Computed properties of CuBaAs (P-6m2)

This crystal was modelled from LiBaAs (P-6m2) by replacing Li by Cu.

How was it computed?
We optimised the atoms and lattice with plane-wave PBEsol in VASP, keeping the symmetry. For comparison we relaxed it with the machine-learned potential SevenNet-0, MS2 (GPAW) and LDA (GPAW).

Computing times, on virtual CPUs of a shared Intel Xeon server
Method | k-points | One run
PBEsol (VASP) | 9×9×8 | not given
LDA (GPAW) | 9×9×8 | 36 s on 2 CPUs
MS2 (GPAW) | 9×9×8 | 2.1 min on 2 CPUs
SevenNet-0 | n/a | under 1 s on 1 CPU
One run is the wall time to compute the 3-atom cell from scratch, at fixed geometry with those k-points, plus any analysis of its bands, orbitals and charges, which differs between methods.

What does the calculation predict?
Property | PBEsol | SevenNet-0 | MS2 | LDA
Formation energy (eV/atom) | −0.774 | −0.784 | −0.763 | −0.771
Volume per atom (Å³) | 24.12 | 25.82 | 24.68 | 23.52
Bulk modulus (GPa) | 59 | 49 | n/a | n/a
Shear modulus (GPa) | 37 | 22 | n/a | n/a
Debye temperature from elasticity (K) | 276 | 216 | n/a | n/a
Highest TO phonon at Γ (cm⁻¹) | 192 | 129 | n/a | n/a

It has no band gap in PBEsol.

What has been measured?
A sample of this composition has been made, with a cell that fits P63/mmc (Mewis, 1979).

What is known of its stability?
At 0 K, PBEsol finds no imaginary vibration at the zone centre.

Where are the atoms?
{"space_group": "P-6m2 (No. 187)", "abc_angstrom": [4.266, 4.266, 4.591], "angles": [90, 90, 120], "sites": [["Cu", "1d", 0.3333, 0.6667, 0.5], ["As", "1f", 0.6667, 0.3333, 0.5], ["Ba", "1a", 0, 0, 0]]}